Relaxed structures: Sc2TaNbN4

Hydrostatic pressure was applied to Sc2TaNbN4. The atoms and the lattice relaxed at each pressure.

Sc2TaNbN4 (P3m1), at 2.5 GPa, relaxed in PBE (VASP):
{"group": "P3m1", "cell": {"a": 3.078, "c": 21.179}, "sites": [["N", "1b", "1/3", "2/3", 0.1885], ["N", "1b", "1/3", "2/3", 0.313], ["N", "1b", "1/3", "2/3", 0.687], ["N", "1b", "1/3", "2/3", 0.8119], ["N", "1c", "2/3", "1/3", 0.0645], ["N", "1c", "2/3", "1/3", 0.4372], ["N", "1c", "2/3", "1/3", 0.5626], ["N", "1c", "2/3", "1/3", 0.9345], ["Nb", "1a", 0, 0, 0.8783], ["Nb", "1b", "1/3", "2/3", 0.4999], ["Sc", "1a", 0, 0, 0.1244], ["Sc", "1a", 0, 0, 0.3745], ["Sc", "1a", 0, 0, 0.6242], ["Sc", "1b", "1/3", "2/3", 0.9996], ["Ta", "1c", "2/3", "1/3", 0.2503], ["Ta", "1c", "2/3", "1/3", 0.7497]]}

Sc2TaNbN4 (P3m1), at 5 GPa, relaxed in PBE (VASP):
{"group": "P3m1", "cell": {"a": 3.069, "c": 21.116}, "sites": [["N", "1b", "1/3", "2/3", 0.1884], ["N", "1b", "1/3", "2/3", 0.313], ["N", "1b", "1/3", "2/3", 0.687], ["N", "1b", "1/3", "2/3", 0.8119], ["N", "1c", "2/3", "1/3", 0.0645], ["N", "1c", "2/3", "1/3", 0.4371], ["N", "1c", "2/3", "1/3", 0.5626], ["N", "1c", "2/3", "1/3", 0.9347], ["Nb", "1a", 0, 0, 0.8784], ["Nb", "1b", "1/3", "2/3", 0.4998], ["Sc", "1a", 0, 0, 0.1244], ["Sc", "1a", 0, 0, 0.3745], ["Sc", "1a", 0, 0, 0.6241], ["Sc", "1b", "1/3", "2/3", 0.9996], ["Ta", "1c", "2/3", "1/3", 0.2502], ["Ta", "1c", "2/3", "1/3", 0.7496]]}

Sc2TaNbN4 (P3m1), at 7.5 GPa, relaxed in PBE (VASP):
{"group": "P3m1", "cell": {"a": 3.06, "c": 21.057}, "sites": [["N", "1b", "1/3", "2/3", 0.1883], ["N", "1b", "1/3", "2/3", 0.3131], ["N", "1b", "1/3", "2/3", 0.6869], ["N", "1b", "1/3", "2/3", 0.8119], ["N", "1c", "2/3", "1/3", 0.0645], ["N", "1c", "2/3", "1/3", 0.4371], ["N", "1c", "2/3", "1/3", 0.5626], ["N", "1c", "2/3", "1/3", 0.9349], ["Nb", "1a", 0, 0, 0.8784], ["Nb", "1b", "1/3", "2/3", 0.4998], ["Sc", "1a", 0, 0, 0.1244], ["Sc", "1a", 0, 0, 0.3745], ["Sc", "1a", 0, 0, 0.6241], ["Sc", "1b", "1/3", "2/3", 0.9997], ["Ta", "1c", "2/3", "1/3", 0.2502], ["Ta", "1c", "2/3", "1/3", 0.7496]]}

Sc2TaNbN4 (P3m1), at 10 GPa, relaxed in PBE (VASP):
{"group": "P3m1", "cell": {"a": 3.051, "c": 20.999}, "sites": [["N", "1b", "1/3", "2/3", 0.1882], ["N", "1b", "1/3", "2/3", 0.3131], ["N", "1b", "1/3", "2/3", 0.6868], ["N", "1b", "1/3", "2/3", 0.812], ["N", "1c", "2/3", "1/3", 0.0645], ["N", "1c", "2/3", "1/3", 0.437], ["N", "1c", "2/3", "1/3", 0.5626], ["N", "1c", "2/3", "1/3", 0.9351], ["Nb", "1a", 0, 0, 0.8784], ["Nb", "1b", "1/3", "2/3", 0.4998], ["Sc", "1a", 0, 0, 0.1244], ["Sc", "1a", 0, 0, 0.3745], ["Sc", "1a", 0, 0, 0.6241], ["Sc", "1b", "1/3", "2/3", 0.9998], ["Ta", "1c", "2/3", "1/3", 0.2502], ["Ta", "1c", "2/3", "1/3", 0.7495]]}
